Relaxed structures: GaSb

In GaSb, every Ga atom was replaced by Al or In. Each began in the structure of GaSb, and the atoms and the lattice relaxed within its symmetry.

AlSb (F-43m), held on the lattice of GaSb, relaxed in PBEsol (VASP):
{"group": "F-43m", "cell": {"a": 6.112}, "sites": [["Al", "4a", 0, 0, 0], ["Sb", "4d", 0.25, 0.25, 0.75]]}
